Crystal record: BaNi2As2 (P-3m1)

This crystal was modelled from SrNi2As2 (P-3m1) by replacing Sr by Ba.

Method
r2SCAN: meta-GGA DFT (our DFT code), gave the structure
HSE06: hybrid DFT (our DFT code), relaxed for itself

Computing times, on virtual CPUs of a shared AMD EPYC server
Method | k-points | One run
r2SCAN (our DFT code) | 12×12×6 | 64 s on 1 CPU
r2SCAN+SOC (our DFT code) | 12×12×6 | 68 s on 2 CPUs
TM (VASP) | 12×12×6 | not given
HSE06 (our DFT code) | 10×10×5 | 52 s on 6 CPUs
PBEsol+DMFT (w2dynamics) | 14×14×6 | not given
One run is the wall time to compute the 5-atom cell from scratch, at fixed geometry with those k-points, plus any analysis of its bands, orbitals and charges, which differs between methods. DMFT's k-points and times are for primitive cells, which can have fewer atoms, and one run covers its bands and all the iterations of its loop.

The properties listed below are for a state with no moment on Ni. The plasma energy is the unscreened one, from the bands' slopes on the Fermi surface, which was sampled on a fine grid of its own, and not on the k-mesh. It is not the plasmon's energy, which is shifted by transitions between bands. Among metals that have been measured, Drude fits to optical data mostly come within 10% of such values for simple and noble metals. They are up to about 40% lower for transition metals and their compounds, and lower still for strongly correlated ones. The mean over directions is a root mean square. The resistivity is only the part that phonons cause in a perfect, ordered crystal, by the Boltzmann equation with harmonic phonons and no thermal expansion. In tests, half of 74 compounds measured 1.1 to 2 times r2SCAN's value, or 1.2 to 2.1 times PBEsol's, in part from their defects. A quarter measured more, carbides often several times as much, and a few about a third less than was computed. The mean over directions is the inverse of the mean conductivity, and is near a polycrystal's value. HSE06 tends to make a metal's bands too wide and its moments too large, so a GGA is often nearer to measurement.

Structure
The crystal is trigonal (P-3m1). Its primitive cell in fractional coordinates:
a, b, c = 3.969, 3.969, 7.536 Å; α, β, γ = 90°, 90°, 120°
Ni 0.3333 0.6667 0.3904
Ni 0.6667 0.3333 0.6096
As 0.3333 0.6667 0.6919
As 0.6667 0.3333 0.3081
Ba 0 0 0

Stability
At 0 K, r2SCAN finds no imaginary vibration in a supercell of 160 atoms.

Properties
Property | Method and value
Formation energy (eV/atom) | r2SCAN gives −0.618, HSE06 gives −0.557
Volume per atom (Å³) | r2SCAN gives 20.56, HSE06 gives 20.45
Resistivity from phonons at 300 K (mean over directions), in μΩ cm | r2SCAN gives 19.2
Drude plasma energy (mean over directions), in eV | r2SCAN gives 4.44

It has no band gap in r2SCAN. It has none in HSE06 either. Dynamical mean-field theory (PBEsol+DMFT in w2dynamics; U = 8.5 eV and J = 0.93 eV on Ni d; a static U of 2 eV on As p) describes the paramagnet at 600 K. Such results depend on U and J, and some true Mott insulators stay metals. The paramagnet is a Fermi liquid. It has a mass enhancement of 1.2 and no large unscreened d moment.

Experiment
A sample of this composition has been made, with a cell that fits I4/mmm (quoted by Collini et al., 2023).